Relaxed structures: Sr2HfTiO6

In Sr2HfTiO6, every Ti atom was replaced by Zr, Nb, Sn or Pb. Each began in the structure of Sr2HfTiO6, and the atoms and the lattice relaxed within its symmetry.

Sr2HfZrO6 (Pmm2), unstable to distortion according to a learned potential, relaxed in r2SCAN (VASP):
{"group": "Pmm2", "cell": {"a": 4.126, "b": 8.255, "c": 4.133}, "sites": [["Hf", "1b", 0, 0.5, 0.9235], ["O", "1a", 0, 0, 0.431], ["O", "1b", 0, 0.5, 0.4289], ["O", "1c", 0.5, 0, 0.9443], ["O", "1d", 0.5, 0.5, 0.9353], ["O", "2g", 0, 0.252, 0.9386], ["Sr", "2h", 0.5, 0.2518, 0.4075], ["Zr", "1a", 0, 0, 0.9247]]}

Sr2HfNbO6 (started in Pmmm), unstable to distortion according to a learned potential, relaxed in PBEsol (VASP):
{"group": "P4/mmm", "cell": {"a": 4.054, "c": 8.128}, "sites": [["Hf", "1d", 0.5, 0.5, 0.5], ["Nb", "1c", 0.5, 0.5, 0], ["O", "2e", 0, 0.5, 0.5], ["O", "2f", 0, 0.5, 0], ["O", "2h", 0.5, 0.5, 0.247], ["Sr", "2g", 0, 0, 0.2487]]}

Sr2HfPbO6 (Pmm2), unstable to distortion according to a learned potential, relaxed in r2SCAN (VASP):
{"group": "Pmm2", "cell": {"a": 4.159, "b": 8.324, "c": 4.194}, "sites": [["Hf", "1b", 0, 0.5, 0.9158], ["O", "1a", 0, 0, 0.4315], ["O", "1b", 0, 0.5, 0.4284], ["O", "1c", 0.5, 0, 0.9781], ["O", "1d", 0.5, 0.5, 0.941], ["O", "2g", 0, 0.2568, 0.945], ["Pb", "1a", 0, 0, 0.9244], ["Sr", "2h", 0.5, 0.2546, 0.3855]]}

Sr2HfZrO6 (Pmm2), held on the lattice of Sr2HfTiO6, relaxed in r2SCAN (VASP):
{"group": "Pmm2", "cell": {"a": 4.026, "b": 7.97, "c": 4.058}, "sites": [["Hf", "1b", 0, 0.5, 0.9204], ["O", "1a", 0, 0, 0.4277], ["O", "1b", 0, 0.5, 0.4274], ["O", "1c", 0.5, 0, 0.9373], ["O", "1d", 0.5, 0.5, 0.9309], ["O", "2g", 0, 0.2516, 0.9492], ["Sr", "2h", 0.5, 0.2512, 0.4089], ["Zr", "1a", 0, 0, 0.92]]}
